Crystal record: Lu3ScZn2In2 (I4mm)

Lu3ScZn2In2 was modelled from Sc2ZnIn (P4/mmm) by replacing 75% of the Sc by Lu in an ordered pattern.

Structure relaxed by r2SCAN in a DFT program. Relaxed separately: the hybrid HSE06 and PBEsol.

Computing times, on virtual CPUs of a shared AMD EPYC server
Method | k-points | One run
r2SCAN | 8×8×8 | 1.8 min on 1 CPU
PBEsol | 8×8×8 | 93 s on 1 CPU
r2SCAN+D3(BJ)-ATM | 8×8×8 | 86 s on 1 CPU
HSE12s | 7×7×7 | 72 s on 12 CPUs
HSE06 | 7×7×7 | 60 s on 12 CPUs
One run is the wall time to compute the 8-atom cell from scratch, at fixed geometry with those k-points, plus any analysis of its bands, orbitals and charges, which differs between methods.

HSE06 tends to make a metal's bands too wide and its moments too large, so a GGA is often nearer to measurement. The density of states is a broadened average over interpolated bands, and can be 20% or more from the value at the Fermi level itself.

{"space_group": "I4mm (No. 107)", "abc_angstrom": [4.96, 4.96, 14.319], "angles": [90, 90, 90], "sites": [["Lu", "2a", 0, 0, 0.1131], ["Lu", "2a", 0, 0, 0.6169], ["Lu", "2a", 0, 0, 0.3856], ["Sc", "2a", 0, 0, 0.8847], ["Zn", "4b", 0, 0.5, 0.497], ["In", "4b", 0, 0.5, 0.2529]]}

At 0 K, r2SCAN finds no imaginary vibration at the zone centre. Its r2SCAN energy of mixing from Sc2ZnIn and Lu2ZnIn in the P4/mmm structure is +3 meV/atom.

Formation energy (eV/atom): r2SCAN gives −0.462, HSE06 gives −0.439, PBEsol gives −0.407
Volume per atom (Å³): r2SCAN gives 22.02, HSE06 gives 22.59, PBEsol gives 21.41
Bulk modulus (GPa): HSE06 gives 68, PBEsol gives 73
Density of states within 0.4 eV of E_F (states/eV per atom): r2SCAN gives 0.56, HSE06 gives 0.48, PBEsol gives 0.63
Shear modulus (GPa): HSE06 gives 38, PBEsol gives 38
Debye temperature from elasticity (K): HSE06 gives 247, PBEsol gives 246

It has no band gap in r2SCAN, and the states at the Fermi level are mainly Lu d and Sc d. It has none in HSE12s or HSE06 either.